Relaxed structures from a DFT study of interstitial As in Sc2O3 (Ia-3)

They can include metastable forms and reference structures, such as a clean host or a free molecule. Learned potentials proposed many of the starting structures, and made any amorphous part.

A periodic cell (AsO48Sc32, charge -1), relaxed in r2SCAN:
81
Lattice="0 0 -9.8336 0 9.8336 0 9.8336 0 0" pbc="T T T"
Sc 2.479 2.763 -9.828
Sc 0.111 0.086 -9.731
O 3.704 1.262 -9.109
O 6.338 3.609 -8.89
O 1.407 6.178 -8.91
O 8.49 8.544 -8.912
O 8.649 1.411 -8.713
O 0.82 3.613 -8.553
O 5.858 6.299 -8.568
O 4.051 8.336 -8.629
O 6.174 0.877 -8.508
O 3.612 3.972 -8.469
O 1.376 8.782 -8.472
O 8.54 5.816 -8.445
Sc 4.919 2.408 -7.772
Sc 0.032 7.373 -7.74
Sc 3.029 9.698 -7.462
As 1.411 1.715 -7.367
Sc 9.141 2.775 -7.367
Sc 6.933 4.981 -7.37
Sc 7.682 9.803 -7.434
Sc 2.087 4.874 -7.308
Sc 4.93 7.325 -7.02
O 4.157 1.287 -6.258
O 3.625 5.822 -6.324
O 6.22 8.863 -6.348
O 5.823 3.532 -6.224
O 8.4 4.211 -6.162
O 0.935 6.376 -6.198
O 8.878 8.471 -6.235
O 1.614 0.329 -6.05
O 8.379 1.381 -5.985
O 6.274 6.215 -5.838
O 3.633 8.441 -5.844
O 1.474 3.892 -5.588
Sc 2.438 2.131 -5.007
Sc 9.8 0.036 -4.942
Sc 7.335 2.846 -4.876
Sc 4.884 4.896 -4.928
Sc 0.009 4.973 -4.852
Sc 2.442 7.043 -4.912
Sc 7.392 7.723 -4.941
Sc 4.933 9.802 -4.922
O 6.332 1.277 -4.001
O 3.556 3.593 -3.98
O 8.413 6.256 -3.923
O 1.371 8.546 -3.948
O 0.919 1.436 -3.686
O 3.626 0.924 -3.57
O 8.867 3.544 -3.615
O 3.97 6.284 -3.644
O 5.89 8.406 -3.648
O 8.551 8.92 -3.573
O 6.189 3.98 -3.515
O 1.281 5.925 -3.44
Sc 4.889 2.426 -2.85
Sc 9.825 7.435 -2.788
Sc 2.107 0.007 -2.501
Sc 2.801 4.884 -2.484
Sc 7.716 4.936 -2.46
Sc 7.061 9.812 -2.494
Sc 9.831 2.462 -2.139
Sc 4.938 7.336 -2.148
O 8.563 0.952 -1.461
O 3.634 8.834 -1.474
O 5.834 1.328 -1.382
O 1.305 3.964 -1.394
O 6.205 5.832 -1.384
O 3.993 3.492 -1.3
O 8.888 6.34 -1.286
O 0.931 8.486 -1.272
O 1.411 1.304 -0.999
O 8.435 3.648 -0.958
O 3.533 6.159 -0.975
O 6.37 8.502 -1.001
Sc 7.28 2.108 -0.159
Sc 0.025 4.972 -0.064
Sc 2.455 7.679 -0.055
Sc 4.959 9.766 -0.085
Sc 4.9 4.896 -0.016
Sc 7.399 7.023 -0.003

A periodic cell (AsO48Sc32, charge -3), relaxed in r2SCAN:
81
Lattice="0 0 -9.8336 0 9.8336 0 9.8336 0 0" pbc="T T T"
Sc 0.062 4.865 -9.829
O 3.51 1.297 -8.901
O 6.329 3.64 -8.924
O 1.445 6.167 -8.893
O 8.374 8.493 -8.787
O 8.89 1.312 -8.648
O 1.013 3.454 -8.592
O 5.815 6.308 -8.633
O 3.904 8.466 -8.615
O 6.181 0.985 -8.494
O 3.653 3.96 -8.478
O 8.57 5.856 -8.498
O 1.233 8.846 -8.517
Sc 4.936 2.491 -7.735
Sc 9.821 7.351 -7.715
Sc 7.72 0.043 -7.462
Sc 2.748 9.819 -7.452
Sc 2.15 4.887 -7.398
Sc 7.053 4.99 -7.408
Sc 0 2.402 -7.148
Sc 4.826 7.371 -7.131
O 8.601 3.865 -6.47
O 6.064 9.023 -6.479
O 1.3 0.933 -6.384
O 3.958 1.416 -6.26
O 3.615 5.821 -6.303
O 8.918 8.525 -6.303
O 5.882 3.592 -6.214
O 0.958 6.248 -6.239
O 6.168 6.359 -6.096
O 1.453 3.553 -5.959
O 8.439 1.295 -5.942
O 3.432 8.543 -5.918
Sc 7.253 8.095 -5.092
Sc 0.029 0.02 -5.003
Sc 4.856 0.035 -4.964
Sc 2.484 2.107 -4.961
Sc 7.399 2.8 -4.942
Sc 0.12 4.754 -4.931
Sc 5.082 5.011 -4.875
Sc 2.416 6.982 -4.929
As 8.002 6.034 -4.259
O 6.272 1.27 -4.105
O 3.554 3.619 -4.032
O 1.317 8.499 -4.015
O 8.469 9.108 -3.798
O 0.992 1.378 -3.684
O 3.988 6.306 -3.654
O 3.597 0.902 -3.582
O 8.931 3.347 -3.632
O 1.332 5.756 -3.586
O 5.761 8.521 -3.644
O 6.162 3.809 -3.434
Sc 4.909 2.368 -2.847
Sc 9.632 7.449 -2.758
Sc 2.83 4.877 -2.511
Sc 2.099 9.773 -2.515
Sc 7.097 9.683 -2.375
Sc 7.671 4.67 -2.29
Sc 0.057 2.405 -2.114
Sc 4.92 7.363 -2.134
O 8.516 1.063 -1.475
O 3.618 8.898 -1.459
O 1.346 3.923 -1.422
O 6.213 5.806 -1.403
O 1.086 8.335 -1.359
O 8.424 8.406 -1.45
O 5.864 1.334 -1.331
O 3.997 3.471 -1.316
O 9.008 6.028 -1.332
O 1.391 1.192 -0.989
O 3.531 6.178 -0.987
O 8.547 3.528 -0.815
O 6.082 8.478 -0.844
Sc 7.493 7.076 -0.184
Sc 9.648 9.599 -0.226
Sc 2.473 2.751 -0.058
Sc 4.859 0.007 -0.046
Sc 7.375 2.081 -0.023
Sc 4.936 4.928 -0.018
Sc 2.456 7.689 -0.045

A periodic cell (AsO48Sc32, charge -1), relaxed in r2SCAN:
81
Lattice="0 0 -9.8336 0 9.8336 0 9.8336 0 0" pbc="T T T"
Sc 4.905 4.934 -9.821
O 3.501 1.275 -8.9
O 6.319 3.627 -8.937
O 1.416 6.178 -8.935
O 8.378 8.486 -8.782
O 8.9 1.311 -8.648
O 0.983 3.498 -8.627
O 8.568 5.842 -8.584
O 3.948 8.413 -8.554
O 6.184 0.974 -8.477
O 3.639 3.943 -8.478
O 5.838 6.265 -8.487
O 1.248 8.845 -8.519
Sc 4.921 2.467 -7.737
Sc 9.82 7.353 -7.738
Sc 7.734 0.04 -7.471
Sc 7.092 4.901 -7.48
Sc 2.148 4.908 -7.449
Sc 2.765 9.802 -7.441
Sc 0.016 2.409 -7.177
Sc 4.896 7.388 -7.074
O 8.613 3.876 -6.46
O 1.317 0.955 -6.402
O 6.091 8.997 -6.45
O 3.685 5.827 -6.32
O 0.973 6.249 -6.262
O 8.95 8.53 -6.285
O 3.969 1.403 -6.248
O 5.883 3.584 -6.231
O 1.465 3.574 -5.984
O 8.452 1.293 -5.944
O 3.462 8.533 -5.895
O 6.473 6.274 -5.791
Sc 0.078 0.048 -5.018
Sc 2.478 2.105 -4.976
Sc 0.138 4.739 -4.989
Sc 7.322 8.275 -5.022
Sc 4.844 0.031 -4.939
Sc 7.386 2.763 -4.95
Sc 4.917 4.884 -4.882
Sc 2.411 7 -4.939
As 7.801 5.997 -4.434
O 6.285 1.249 -4.083
O 3.504 3.625 -4.021
O 1.358 8.531 -4.02
O 0.991 1.413 -3.695
O 3.953 6.289 -3.657
O 8.549 9.149 -3.739
O 3.598 0.919 -3.573
O 8.9 3.428 -3.639
O 1.226 5.807 -3.593
O 5.784 8.516 -3.616
O 6.119 3.802 -3.472
Sc 4.893 2.351 -2.809
Sc 9.694 7.525 -2.757
Sc 2.784 4.9 -2.489
Sc 2.116 9.8 -2.501
Sc 7.569 4.624 -2.292
Sc 7.096 9.688 -2.33
Sc 0.036 2.414 -2.139
Sc 4.898 7.365 -2.13
O 8.963 5.981 -1.568
O 8.514 1.068 -1.464
O 1.327 3.915 -1.448
O 6.189 5.806 -1.368
O 1.093 8.333 -1.373
O 8.445 8.396 -1.432
O 3.619 8.906 -1.429
O 5.855 1.328 -1.31
O 3.983 3.495 -1.314
O 1.374 1.2 -0.995
O 3.518 6.181 -0.975
O 8.498 3.543 -0.839
O 6.082 8.461 -0.831
Sc 7.501 7.083 -0.215
Sc 9.659 9.616 -0.216
Sc 2.455 2.74 -0.061
Sc 0.05 4.885 -0.084
Sc 7.375 2.071 -0.016
Sc 2.468 7.699 -0.026
Sc 4.868 9.825 -0.016

A periodic cell (AsO48Sc32, charge -2, atomic moments summing to 0.7 μB), relaxed in r2SCAN:
81
Lattice="0 0 -9.8336 0 9.8336 0 9.8336 0 0" pbc="T T T"
O 3.505 1.283 -8.903
O 6.326 3.636 -8.926
O 1.427 6.172 -8.915
O 8.376 8.488 -8.785
O 8.896 1.312 -8.648
O 0.998 3.471 -8.612
O 5.825 6.291 -8.569
O 3.928 8.436 -8.582
O 6.182 0.978 -8.488
O 3.644 3.951 -8.483
O 8.565 5.847 -8.536
O 1.24 8.843 -8.517
Sc 4.927 2.477 -7.74
Sc 9.816 7.349 -7.723
Sc 7.728 0.041 -7.47
Sc 2.144 4.896 -7.428
Sc 7.063 4.959 -7.427
Sc 2.759 9.806 -7.447
Sc 0.007 2.406 -7.161
Sc 4.875 7.371 -7.093
O 8.606 3.877 -6.458
O 6.078 9.014 -6.465
O 1.308 0.942 -6.393
O 3.963 1.406 -6.255
O 3.638 5.822 -6.32
O 8.935 8.534 -6.294
O 5.878 3.577 -6.225
O 0.964 6.246 -6.248
O 1.464 3.558 -5.976
O 6.27 6.321 -5.955
O 8.445 1.295 -5.945
O 3.448 8.534 -5.904
Sc 7.284 8.192 -5.057
Sc 0.053 0.035 -5.009
Sc 4.848 0.032 -4.951
Sc 2.482 2.103 -4.969
Sc 0.144 4.733 -4.957
Sc 7.394 2.781 -4.949
Sc 4.978 4.947 -4.896
Sc 2.412 6.991 -4.934
As 7.949 6.043 -4.324
O 6.276 1.266 -4.097
O 3.53 3.622 -4.028
O 1.337 8.516 -4.018
O 8.505 9.131 -3.769
O 0.995 1.394 -3.689
O 3.965 6.299 -3.655
O 3.602 0.914 -3.574
O 8.918 3.382 -3.635
O 1.279 5.782 -3.581
O 5.772 8.522 -3.627
O 6.147 3.827 -3.468
Sc 4.909 2.368 -2.833
Sc 9.665 7.487 -2.757
Sc 2.807 4.888 -2.498
Sc 2.111 9.787 -2.508
Sc 7.095 9.686 -2.35
Sc 7.627 4.65 -2.296
Sc 0.048 2.406 -2.125
Sc 4.908 7.364 -2.133
O 8.516 1.064 -1.468
O 1.336 3.918 -1.433
O 6.205 5.806 -1.39
O 8.989 6.005 -1.437
O 1.09 8.333 -1.368
O 8.432 8.399 -1.444
O 3.619 8.899 -1.444
O 5.859 1.333 -1.323
O 3.992 3.483 -1.319
O 1.382 1.192 -0.991
O 3.526 6.179 -0.98
O 8.522 3.535 -0.832
O 6.082 8.467 -0.838
Sc 7.497 7.077 -0.197
Sc 9.651 9.604 -0.221
Sc 2.466 2.742 -0.063
Sc 7.373 2.077 -0.02
Sc 0.053 4.873 -0.035
Sc 4.926 4.928 -0.004
Sc 2.464 7.694 -0.033
Sc 4.863 9.829 -0.031

A periodic cell (AsO96Sc64, charge -3), relaxed in r2SCAN:
161
Lattice="-9.8336 -9.8336 0 -9.8336 0 -9.8336 0 -9.8336 -9.8336" pbc="T T T"
Sc -14.751 -14.724 -19.636
O -11.277 -11.158 -18.53
O -16.048 -15.699 -18.276
O -13.833 -13.369 -18.344
Sc -12.638 -14.723 -17.24
Sc -11.954 -9.829 -17.171
Sc -14.752 -12.306 -16.851
Sc -9.831 -7.444 -16.925
O -15.738 -18.24 -16.058
O -13.818 -16.136 -16.058
O -16.045 -13.82 -16.139
O -13.471 -10.79 -16.128
O -8.562 -8.946 -16.124
O -10.755 -11.25 -15.965
O -18.2 -16.112 -15.766
O -13.352 -13.468 -15.671
O -11.22 -8.572 -15.662
Sc -12.306 -16.853 -14.754
Sc -14.761 -14.753 -14.752
Sc -9.836 -14.744 -14.745
Sc -17.258 -12.652 -14.717
Sc -12.29 -11.951 -14.738
Sc -14.745 -9.849 -14.743
Sc -9.838 -9.843 -14.725
Sc -4.979 -9.758 -14.737
Sc -7.378 -7.744 -14.742
Sc -9.698 -5.073 -14.717
O -13.396 -18.329 -13.854
O -16.142 -16.049 -13.803
O -11.22 -13.458 -13.805
O -8.433 -11.138 -13.784
O -13.347 -8.591 -13.83
O -10.778 -16.129 -13.468
O -15.682 -13.354 -13.459
O -13.804 -11.246 -13.455
O -13.461 -15.668 -13.356
O -18.347 -13.868 -13.363
O -8.868 -8.471 -13.439
O -10.727 -6.48 -13.395
O -8.538 -13.822 -13.34
O -11.118 -10.788 -13.328
O -6.22 -8.877 -13.33
Sc -14.715 -17.222 -12.631
Sc -9.824 -12.299 -12.636
Sc -16.848 -14.751 -12.281
Sc -11.935 -14.742 -12.293
Sc -7.725 -9.855 -12.275
Sc -12.636 -9.844 -12.3
Sc -2.729 -9.946 -12.147
Sc -9.821 -17.186 -11.955
Sc -12.007 -5.16 -12.047
Sc -14.744 -12.297 -11.941
Sc -4.914 -12.275 -11.906
Sc -9.781 -7.432 -11.88
O -11.154 -18.527 -11.259
O -15.987 -10.754 -11.264
O -8.54 -15.672 -11.228
O -13.448 -13.81 -11.245
O -18.552 -11.286 -11.154
O -6.254 -10.761 -11.198
O -11.107 -8.956 -11.212
O -8.483 -5.904 -11.197
O -10.764 -13.343 -11.124
O -8.903 -11.246 -11.103
O -13.799 -8.455 -11.13
O -3.975 -8.458 -11.092
O -5.807 -6.315 -11.1
O -10.665 -3.795 -11.113
O -11.238 -15.97 -10.752
O -16.12 -13.469 -10.767
O -6.316 -13.457 -10.756
O -13.351 -11.121 -10.771
O -8.394 -8.582 -10.728
O -3.75 -11.166 -10.626
O -11.107 -6.353 -10.615
Sc -12.162 -2.727 -9.961
Sc -7.404 -16.888 -9.858
Sc -14.762 -9.832 -9.856
Sc -14.715 -14.742 -9.82
Sc -9.833 -14.738 -9.835
Sc -12.292 -12.635 -9.841
Sc -17.2 -11.956 -9.837
Sc -7.374 -11.938 -9.81
Sc -9.814 -9.859 -9.817
Sc -4.953 -9.805 -9.797
Sc -12.292 -7.778 -9.824
Sc -2.454 -7.683 -9.808
Sc -7.323 -7.026 -9.808
Sc -9.771 -4.959 -9.777
O -8.439 -13.462 -8.892
O -11.228 -11.113 -8.928
O -16.155 -8.541 -8.911
O -13.355 -6.21 -8.919
O -6.308 -8.514 -8.825
O -3.492 -6.163 -8.835
O -8.39 -3.644 -8.842
O -8.902 -16.154 -8.58
O -13.824 -13.313 -8.608
O -15.724 -11.185 -8.588
O -0.959 -8.498 -8.582
O -10.748 -8.44 -8.551
O -5.884 -11.219 -8.507
O -13.476 -8.869 -8.474
O -8.814 -6.347 -8.5
O -8.59 -0.957 -8.48
O -11.115 -13.787 -8.437
O -8.543 -10.779 -8.41
O -3.64 -8.855 -8.396
O -6.163 -5.83 -8.417
O -11.095 -3.981 -8.444
Sc -9.841 -12.299 -7.693
Sc -14.765 -7.363 -7.738
Sc -4.881 -7.328 -7.666
Sc -9.829 -2.458 -7.686
Sc -7.721 -14.759 -7.391
Sc -16.914 -9.832 -7.412
Sc -11.932 -9.773 -7.437
Sc -7.014 -9.825 -7.348
Sc -7.685 -4.914 -7.328
Sc -2.763 -4.848 -7.308
Sc -5.001 -2.422 -7.073
Sc -9.824 -7.345 -7.019
O -13.588 -10.597 -6.425
O -1.227 -5.984 -6.398
O -10.77 -11.111 -6.312
O -8.511 -8.835 -6.342
O -11.114 -5.819 -6.316
O -6.209 -3.981 -6.253
O -8.879 -13.399 -6.208
O -5.815 -8.426 -6.178
O -8.886 -3.522 -6.174
O -3.938 -6.225 -6.136
O -3.661 -3.448 -6.055
O -11.23 -8.488 -5.907
O -6.375 -1.268 -5.875
O -6.33 -11.121 -5.829
O -8.443 -6.186 -5.823
Sc -12.421 -11.542 -5.042
Sc -9.802 -9.792 -4.968
Sc -7.344 -7.688 -4.912
Sc -2.414 -7.012 -4.875
Sc -7.36 -2.821 -4.899
Sc -4.736 -4.798 -4.807
As -1.851 -3.796 -4.206
O -8.507 -11.125 -3.987
O -6.283 -6.178 -3.976
O -11.199 -10.527 -3.76
O -8.867 -8.404 -3.653
O -5.85 -3.505 -3.595
O -4.076 -1.272 -3.589
O -6.218 -8.92 -3.548
O -3.665 -6.028 -3.38
Sc -4.957 -7.423 -2.792
Sc -10.021 -12.194 -2.699
Sc -7.725 -9.851 -2.476
Sc -7.003 -4.925 -2.456
O -1.392 -1.38 -1.383
O -5.874 -6.327 -1.274
O -3.626 -4.002 -1.329
O -8.471 -8.578 -0.973
Sc -0.181 -0.179 -0.173

A periodic cell (AsO96Sc64, charge -1), relaxed in r2SCAN:
161
Lattice="-9.8336 -9.8336 0 -9.8336 0 -9.8336 0 -9.8336 -9.8336" pbc="T T T"
Sc -19.648 -19.641 -19.63
O -11.208 -11.128 -18.729
O -15.995 -15.66 -18.372
O -13.801 -13.369 -18.395
Sc -12.638 -14.767 -17.217
Sc -11.915 -9.838 -17.194
Sc -14.727 -12.295 -16.854
Sc -9.707 -7.351 -16.78
O -16.003 -13.769 -16.153
O -15.637 -18.352 -16.051
O -17.625 -16.217 -16.102
O -13.799 -16.168 -16.056
O -13.455 -10.777 -16.131
O -8.537 -9.009 -16.094
O -10.783 -11.275 -16.03
O -13.331 -13.483 -15.705
O -11.239 -8.599 -15.674
Sc -12.295 -16.869 -14.754
Sc -14.76 -14.786 -14.77
Sc -14.76 -9.852 -14.751
Sc -17.215 -12.632 -14.703
Sc -12.299 -11.967 -14.745
Sc -9.846 -9.875 -14.722
Sc -4.94 -9.83 -14.741
Sc -7.372 -7.811 -14.706
As -9.266 -6.133 -14.419
O -13.35 -18.388 -13.808
O -16.046 -16.095 -13.811
O -11.224 -13.488 -13.804
O -8.437 -11.205 -13.805
O -13.38 -8.561 -13.827
O -10.772 -16.156 -13.462
O -15.637 -13.403 -13.494
O -13.827 -11.233 -13.461
O -13.434 -15.705 -13.364
O -8.546 -13.852 -13.361
O -10.963 -6.509 -13.373
O -11.143 -10.826 -13.331
O -6.191 -8.94 -13.325
O -8.954 -8.673 -13.327
O -18.235 -13.473 -13.113
Sc -14.736 -17.215 -12.638
Sc -9.837 -12.327 -12.634
Sc -16.948 -14.816 -12.381
Sc -11.949 -14.764 -12.291
Sc -7.722 -9.903 -12.282
Sc -12.651 -9.847 -12.297
Sc -2.811 -9.812 -12.265
Sc -11.926 -4.943 -12.289
Sc -14.78 -12.322 -11.962
Sc -9.836 -17.2 -11.937
Sc -4.902 -12.31 -11.929
Sc -9.795 -7.416 -11.905
O -11.115 -18.725 -11.206
O -8.555 -15.67 -11.234
O -13.477 -13.819 -11.243
O -16.053 -10.776 -11.244
O -6.172 -10.798 -11.208
O -11.138 -8.916 -11.213
O -8.554 -5.873 -11.165
O -10.807 -13.353 -11.095
O -8.896 -11.253 -11.118
O -18.74 -11.174 -11.111
O -3.963 -8.452 -11.1
O -13.822 -8.445 -11.137
O -5.885 -6.348 -11.131
O -10.767 -3.534 -11.112
O -11.238 -16.041 -10.763
O -16.167 -13.478 -10.803
O -6.288 -13.473 -10.78
O -13.375 -11.129 -10.771
O -3.504 -11.133 -10.765
O -8.425 -8.571 -10.732
O -11.222 -6.211 -10.74
Sc -17.222 -11.956 -9.865
Sc -7.345 -11.938 -9.854
Sc -14.776 -9.829 -9.85
Sc -9.838 -9.815 -9.861
Sc -14.709 -4.939 -9.874
Sc -4.986 -4.931 -9.91
Sc -7.387 -16.838 -9.846
Sc -9.849 -14.756 -9.817
Sc -12.326 -12.638 -9.841
Sc -4.897 -9.848 -9.823
Sc -12.301 -7.736 -9.839
Sc -2.431 -7.745 -9.803
Sc -7.383 -7.036 -9.824
Sc -9.83 -4.924 -9.824
Sc -12.27 -2.814 -9.827
O -8.47 -13.416 -8.985
O -3.599 -6.244 -8.976
O -11.238 -11.102 -8.923
O -6.305 -8.568 -8.897
O -16.169 -8.54 -8.897
O -13.353 -6.223 -8.899
O -8.432 -3.636 -8.889
O -8.917 -16.106 -8.592
O -13.869 -13.358 -8.597
O -15.689 -11.236 -8.556
O -5.847 -11.239 -8.534
O -8.521 -10.725 -8.479
O -10.783 -8.445 -8.549
O -0.912 -8.444 -8.511
O -8.902 -6.319 -8.525
O -6.224 -5.862 -8.451
O -13.479 -8.909 -8.447
O -3.618 -8.909 -8.422
O -11.115 -3.982 -8.428
O -8.535 -0.956 -8.442
O -11.134 -13.776 -8.327
Sc -9.792 -12.196 -7.851
Sc -4.952 -7.407 -7.755
Sc -14.792 -7.375 -7.72
Sc -9.825 -2.465 -7.72
Sc -7.608 -14.695 -7.46
Sc -2.978 -4.974 -7.503
Sc -16.851 -9.852 -7.363
Sc -11.963 -9.834 -7.393
Sc -7.013 -9.845 -7.363
Sc -7.726 -4.928 -7.376
Sc -9.839 -7.385 -7.03
Sc -4.922 -2.456 -7.041
O -1.476 -5.933 -6.54
O -8.835 -13.276 -6.308
O -13.475 -10.773 -6.309
O -8.552 -8.9 -6.324
O -11.119 -5.873 -6.312
O -6.173 -3.987 -6.329
O -10.783 -11.327 -6.203
O -5.865 -8.454 -6.212
O -4.068 -6.319 -6.237
O -8.884 -3.544 -6.206
O -11.248 -8.572 -5.881
O -8.441 -6.216 -5.856
O -3.415 -3.65 -5.88
O -6.304 -1.324 -5.853
O -6.306 -11.121 -5.844
Sc -10.539 -14.096 -5.66
Sc -2.5 -7.091 -4.987
Sc -12.371 -11.84 -4.873
Sc -9.838 -9.826 -4.923
Sc -7.379 -7.729 -4.926
Sc -9.836 -4.934 -4.918
Sc -4.907 -4.924 -4.916
Sc -7.372 -2.84 -4.918
O -8.446 -11.029 -4.025
O -6.312 -6.202 -4.002
O -1.464 -3.566 -3.938
O -8.909 -8.412 -3.639
O -5.842 -3.529 -3.63
O -4.008 -1.377 -3.6
O -11.149 -10.712 -3.543
O -6.216 -8.887 -3.529
O -3.642 -5.851 -3.55
Sc -9.833 -12.244 -2.766
Sc -4.92 -7.377 -2.833
Sc -7.738 -9.811 -2.468
Sc -7.02 -4.926 -2.466
O -3.6 -3.989 -1.417
O -5.857 -6.32 -1.326
O -8.439 -8.522 -0.948

A periodic cell (AsO96Sc64, charge +1), relaxed in r2SCAN:
161
Lattice="-9.8336 -9.8336 0 -9.8336 0 -9.8336 0 -9.8336 -9.8336" pbc="T T T"
O -11.213 -11.128 -18.72
O -13.805 -13.371 -18.372
O -16.025 -15.689 -18.283
Sc -12.626 -14.766 -17.201
Sc -11.937 -9.855 -17.198
Sc -14.728 -12.303 -16.853
Sc -9.825 -7.405 -16.881
O -16.022 -13.812 -16.137
O -13.455 -10.78 -16.129
O -8.547 -8.914 -16.129
O -15.696 -18.271 -16.029
O -13.789 -16.16 -16.035
O -10.773 -11.252 -16.028
O -18.145 -16.094 -15.82
O -13.331 -13.472 -15.691
O -11.221 -8.561 -15.688
Sc -12.274 -16.874 -14.742
Sc -14.721 -14.758 -14.749
Sc -17.179 -12.62 -14.742
Sc -12.284 -11.957 -14.734
Sc -9.832 -9.862 -14.743
Sc -14.744 -9.848 -14.737
Sc -4.955 -9.797 -14.744
Sc -7.371 -7.746 -14.7
As -9.19 -5.561 -14.107
O -13.353 -18.38 -13.807
O -16.06 -16.057 -13.832
O -11.214 -13.477 -13.786
O -8.431 -11.157 -13.806
O -13.366 -8.559 -13.812
O -15.671 -13.372 -13.463
O -10.757 -16.157 -13.447
O -13.809 -11.232 -13.45
O -8.916 -8.524 -13.443
O -10.901 -6.437 -13.408
O -13.426 -15.695 -13.348
O -8.53 -13.827 -13.343
O -11.118 -10.794 -13.34
O -6.208 -8.892 -13.334
O -18.326 -13.683 -13.23
Sc -14.723 -17.206 -12.643
Sc -9.825 -12.31 -12.626
Sc -16.837 -14.8 -12.287
Sc -11.929 -14.761 -12.274
Sc -7.726 -9.861 -12.294
Sc -12.631 -9.839 -12.286
Sc -2.821 -9.807 -12.256
Sc -11.964 -4.925 -12.262
Sc -9.824 -17.214 -11.931
Sc -14.749 -12.3 -11.94
Sc -4.912 -12.304 -11.916
Sc -9.784 -7.38 -11.92
O -11.116 -18.729 -11.213
O -8.543 -15.685 -11.215
O -13.456 -13.815 -11.222
O -16.034 -10.778 -11.221
O -6.19 -10.777 -11.223
O -11.113 -8.887 -11.229
O -10.775 -13.356 -11.065
O -18.728 -11.217 -11.109
O -8.889 -11.23 -11.121
O -13.805 -8.447 -11.119
O -3.972 -8.445 -11.108
O -5.858 -6.333 -11.125
O -8.526 -5.835 -11.143
O -10.77 -3.528 -11.104
O -16.146 -13.47 -10.779
O -6.295 -13.467 -10.77
O -13.346 -11.132 -10.757
O -3.513 -11.131 -10.758
O -8.417 -8.543 -10.775
O -11.211 -6.203 -10.753
O -11.218 -16.045 -10.744
Sc -7.339 -11.928 -9.859
Sc -9.827 -9.796 -9.87
Sc -4.953 -4.923 -9.872
Sc -7.367 -16.864 -9.835
Sc -9.826 -14.766 -9.817
Sc -12.302 -12.637 -9.819
Sc -17.203 -11.952 -9.828
Sc -14.749 -9.835 -9.832
Sc -4.906 -9.844 -9.822
Sc -2.445 -7.751 -9.829
Sc -12.283 -7.727 -9.832
Sc -7.378 -7.024 -9.807
Sc -14.736 -4.93 -9.827
Sc -9.826 -4.918 -9.804
Sc -12.281 -2.814 -9.811
Sc -9.821 -0.006 -9.819
O -3.576 -6.247 -8.96
O -8.433 -13.44 -8.945
O -11.208 -11.103 -8.915
O -6.306 -8.56 -8.89
O -16.138 -8.549 -8.889
O -13.352 -6.218 -8.891
O -8.424 -3.633 -8.872
O -8.892 -16.139 -8.556
O -13.833 -13.376 -8.564
O -15.674 -11.237 -8.535
O -5.841 -11.236 -8.536
O -8.504 -10.708 -8.492
O -0.926 -8.453 -8.539
O -10.77 -8.445 -8.539
O -8.89 -6.32 -8.511
O -13.453 -8.911 -8.43
O -3.62 -8.91 -8.43
O -6.204 -5.86 -8.437
O -11.112 -3.976 -8.415
O -8.533 -0.943 -8.435
O -11.095 -13.794 -8.262
Sc -9.749 -12.178 -7.859
Sc -14.745 -7.381 -7.715
Sc -4.943 -7.411 -7.739
Sc -9.818 -2.466 -7.709
Sc -2.943 -5.002 -7.49
Sc -7.685 -14.721 -7.419
Sc -16.857 -9.835 -7.366
Sc -11.948 -9.847 -7.385
Sc -7 -9.838 -7.362
Sc -7.71 -4.925 -7.357
Sc -9.823 -7.392 -7.013
Sc -4.903 -2.448 -7.03
O -1.377 -5.922 -6.41
O -8.827 -13.256 -6.294
O -13.481 -10.752 -6.29
O -8.539 -8.923 -6.302
O -11.106 -5.88 -6.297
O -6.149 -3.974 -6.309
O -10.788 -11.406 -6.177
O -5.853 -8.454 -6.199
O -4.028 -6.318 -6.227
O -8.87 -3.537 -6.189
O -11.226 -8.601 -5.859
O -3.345 -3.656 -5.872
O -6.305 -1.294 -5.852
Sc -10.669 -13.914 -5.751
O -6.297 -11.128 -5.842
O -8.427 -6.22 -5.841
Sc -9.818 -9.851 -4.91
Sc -7.37 -7.736 -4.907
Sc -2.502 -7.065 -4.946
Sc -9.819 -4.931 -4.902
Sc -4.9 -4.924 -4.901
Sc -7.358 -2.821 -4.906
Sc -12.407 -11.808 -4.832
O -8.446 -11.113 -3.974
O -6.298 -6.206 -3.983
O -1.494 -3.539 -3.91
O -8.9 -8.453 -3.628
O -5.827 -3.531 -3.622
O -4.044 -1.341 -3.587
O -11.144 -10.721 -3.516
O -6.205 -8.898 -3.514
O -3.637 -5.86 -3.529
Sc -9.863 -12.248 -2.768
Sc -4.917 -7.384 -2.804
Sc -7.72 -9.833 -2.45
Sc -7.013 -4.926 -2.453
O -3.622 -3.991 -1.381
O -5.85 -6.319 -1.288
O -8.43 -8.546 -0.935
